Relaxed structures: BaMnP

In BaMnP, every P atom was replaced by As or Sb. Each began in the structure of BaMnP, and the atoms and the lattice relaxed within its symmetry.

BaMnP (P4/nmm), spin-polarized, relaxed in r2SCAN (our DFT code) (doubtful):
{"group": "P4/nmm", "origin": 2, "cell": {"a": 3.832, "c": 10.447}, "sites": [["Ba", "2c", 0.25, 0.25, 0.7125], ["Mn", "2a", 0.25, 0.75, 0], ["P", "2c", 0.25, 0.25, 0.1287]]}

BaMnP (P4/nmm), spin-polarized, relaxed in HSE06 (our DFT code) (doubtful):
{"group": "P4/nmm", "origin": 2, "cell": {"a": 4.15, "c": 10.135}, "sites": [["Ba", "2c", 0.25, 0.25, 0.7075], ["Mn", "2a", 0.25, 0.75, 0], ["P", "2c", 0.25, 0.25, 0.1513]]}

BaMnP (P4/nmm), spin-polarized, relaxed in HSEsol (our DFT code) (doubtful):
{"group": "P4/nmm", "origin": 2, "cell": {"a": 4.103, "c": 9.993}, "sites": [["Ba", "2c", 0.25, 0.25, 0.7069], ["Mn", "2a", 0.25, 0.75, 0], ["P", "2c", 0.25, 0.25, 0.152]]}

BaMnP (P4/nmm), spin-polarized, relaxed in optB88-vdW (SIESTA):
{"group": "P4/nmm", "origin": 2, "cell": {"a": 3.85, "c": 9.869}, "sites": [["Ba", "2c", 0.25, 0.25, 0.6985], ["Mn", "2a", 0.25, 0.75, 0], ["P", "2c", 0.25, 0.25, 0.1318]]}

BaMnAs (P4/nmm), spin-polarized, relaxed in r2SCAN (our DFT code) (doubtful):
{"group": "P4/nmm", "origin": 2, "cell": {"a": 4.238, "c": 10.223}, "sites": [["As", "2c", 0.25, 0.25, 0.1545], ["Ba", "2c", 0.25, 0.25, 0.7057], ["Mn", "2a", 0.25, 0.75, 0]]}

BaMnAs (P4/nmm), spin-polarized, relaxed in HSE06 (our DFT code) (doubtful):
{"group": "P4/nmm", "origin": 2, "cell": {"a": 4.271, "c": 10.191}, "sites": [["As", "2c", 0.25, 0.25, 0.1583], ["Ba", "2c", 0.25, 0.25, 0.704], ["Mn", "2a", 0.25, 0.75, 0]]}

BaMnAs (P4/nmm), spin-polarized, relaxed in HSEsol (our DFT code) (doubtful):
{"group": "P4/nmm", "origin": 2, "cell": {"a": 4.22, "c": 10.046}, "sites": [["As", "2c", 0.25, 0.25, 0.159], ["Ba", "2c", 0.25, 0.25, 0.7036], ["Mn", "2a", 0.25, 0.75, 0]]}

BaMnSb (P4/nmm), spin-polarized, not the ground state, relaxed in r2SCAN (our DFT code):
{"group": "P4/nmm", "origin": 2, "cell": {"a": 4.835, "c": 7.754}, "sites": [["Ba", "2c", 0.25, 0.25, 0.6744], ["Mn", "2a", 0.25, 0.75, 0], ["Sb", "2c", 0.25, 0.25, 0.1924]]}

BaMnSb (P4/nmm), spin-polarized, not the ground state, relaxed in HSE06 (our DFT code):
{"group": "P4/nmm", "origin": 2, "cell": {"a": 4.822, "c": 7.922}, "sites": [["Ba", "2c", 0.25, 0.25, 0.6692], ["Mn", "2a", 0.25, 0.75, 0], ["Sb", "2c", 0.25, 0.25, 0.1959]]}

BaMnSb (P4/nmm), spin-polarized, not the ground state, relaxed in HSEsol (our DFT code):
{"group": "P4/nmm", "origin": 2, "cell": {"a": 4.781, "c": 7.732}, "sites": [["Ba", "2c", 0.25, 0.25, 0.6713], ["Mn", "2a", 0.25, 0.75, 0], ["Sb", "2c", 0.25, 0.25, 0.1965]]}

BaMnSb (P4/nmm), spin-polarized, not the ground state, relaxed in optB88-vdW (SIESTA):
{"group": "P4/nmm", "origin": 2, "cell": {"a": 4.751, "c": 7.821}, "sites": [["Ba", "2c", 0.25, 0.25, 0.6745], ["Mn", "2a", 0.25, 0.75, 0], ["Sb", "2c", 0.25, 0.25, 0.1956]]}

BaMnAs (P4/nmm), held on the lattice of BaMnP, spin-polarized, relaxed in r2SCAN (our DFT code) (doubtful):
{"group": "P4/nmm", "origin": 2, "cell": {"a": 3.832, "c": 10.449}, "sites": [["As", "2c", 0.25, 0.25, 0.1461], ["Ba", "2c", 0.25, 0.25, 0.6917], ["Mn", "2a", 0.25, 0.75, 0]]}

BaMnAs (P4/nmm), held on the lattice of BaMnP, spin-polarized, relaxed in HSE06 (our DFT code) (doubtful):
{"group": "P4/nmm", "origin": 2, "cell": {"a": 3.863, "c": 10.495}, "sites": [["As", "2c", 0.25, 0.25, 0.1614], ["Ba", "2c", 0.25, 0.25, 0.693], ["Mn", "2a", 0.25, 0.75, 0]]}

BaMnAs (P4/nmm), held on the lattice of BaMnP, spin-polarized, relaxed in HSEsol (our DFT code) (doubtful):
{"group": "P4/nmm", "origin": 2, "cell": {"a": 3.805, "c": 10.395}, "sites": [["As", "2c", 0.25, 0.25, 0.1617], ["Ba", "2c", 0.25, 0.25, 0.6914], ["Mn", "2a", 0.25, 0.75, 0]]}
